BiNiO3 (P4mm)

BiNiO3 was derived from BiCoO3 (P4mm) by replacing Co by Ni.

PBE: plane-wave DFT (VASP), gave the structure
PET-OMat-S: machine-learned potential, relaxed for itself

Computing times, on virtual CPUs of a shared server
Method | k-points | One run
PBE (VASP) | 11×11×10 | 81 s on 1 CPU
r2SCAN (VASP) | 11×11×10 | 9.5 min on 1 CPU
PET-OMat-S | n/a | under 1 s on 1 CPU
One run is the wall time to compute the 5-atom cell from scratch, at fixed geometry with those k-points, plus any analysis of its bands, orbitals and charges, which differs between methods.

A machine-learned potential finds that this structure, once disturbed, distorts and gains at least 99 meV per atom. The density of states is a broadened average over interpolated bands, and can be 20% or more from the value at the Fermi level itself. The properties listed below are for a state with no moment on Ni.

Property | Method and value
Formation energy (eV/atom) | PBE gives −0.924
Volume per atom (Å³) | PBE gives 11.79, PET-OMat-S gives 12.04
Density of states at E_F (states/eV per atom) | PBE gives 0.34

It has no band gap in PBE, and the states at the Fermi level are mainly Ni d and O p.

At 0 K, PET-OMat-S finds it unstable, with imaginary vibration at the zone centre (down to 101i cm⁻¹).

The crystal is tetragonal (P4mm). Its primitive cell in fractional coordinates:
a, b, c = 3.773, 3.773, 4.141 Å; α, β, γ = 90°, 90°, 90°
O 0.5 0 0.6998
O 0.5 0.5 0.1561
O 0 0.5 0.6998
Ni 0.5 0.5 0.6256
Bi 0 0 0.0472